Crystal record: Y4Cu3AgSe8 (P3m1)

Y4Cu3AgSe8 was derived from YCuSe2 (P3m1) by replacing 25% of the Cu by Ag in an ordered pattern.

HSE06: hybrid DFT (VASP), gave the structure
r2SCAN: meta-GGA DFT (VASP), relaxed for itself
MACE-MPA-0: machine-learned potential, relaxed for itself

Computing times, on virtual CPUs of a shared Intel Xeon server
Method | k-points | One run
HSE06 (VASP) | 2×2×2 | 6.6 min on 16 CPUs
r2SCAN (VASP) | 4×4×4 | 3.2 min on 12 CPUs
MACE-MPA-0 | n/a | under 1 s on 1 CPU
One run is the wall time to compute the 16-atom cell from scratch, at fixed geometry with those k-points, plus any analysis of its bands, orbitals and charges, which differs between methods. Semilocal runs correct the energies, forces and stresses of HSE06 (VASP) for a coarse k-mesh, and a single run's time leaves them out.

The HSE06 k-mesh is coarse, which can put its gap about 0.1 eV off.

The crystal is trigonal, P3m1 (No. 156), with a = 8.250 Å, c = 6.547 Å. Its sites are Ag 1b (1/3, 2/3, 0.400); Cu 3d (0.3348, 0.1674, 0.391); Se 1b (1/3, 2/3, 0.792), 3d (0.3404, 0.1702, 0.765), 3d (0.1592, 0.3185, 0.254), 1c (2/3, 1/3, 0.269); Y 3d (0.5016, 0.0033, 0.004), 1a (0, 0, 0.978). Y has 6 Se at 2.78 to 2.95 Å; Cu has 4 Se at 2.45 to 2.50 Å; Ag has 4 Se at 2.57 to 2.66 Å.

Band gap (eV): HSE06 gives 2.23, r2SCAN gives 1.50
Formation energy (eV/atom): HSE06 gives −1.461, r2SCAN gives −1.427, MACE-MPA-0 gives −1.221
Volume per atom (Å³): HSE06 gives 24.12, r2SCAN gives 23.87, MACE-MPA-0 gives 24.49
Bulk modulus (GPa): MACE-MPA-0 gives 59
Harmonic-mean hole mass (m_e): r2SCAN gives 0.46

In HSE06 the gap is indirect; the valence edge is mainly Se p and Cu d; the conduction edge is mainly Y d.

At 0 K, MACE-MPA-0 finds no imaginary vibration in a supercell of 32 atoms. Its HSE06 energy of mixing from YCuSe2 and YAgSe2 in the P3m1 structure is +6 meV/atom.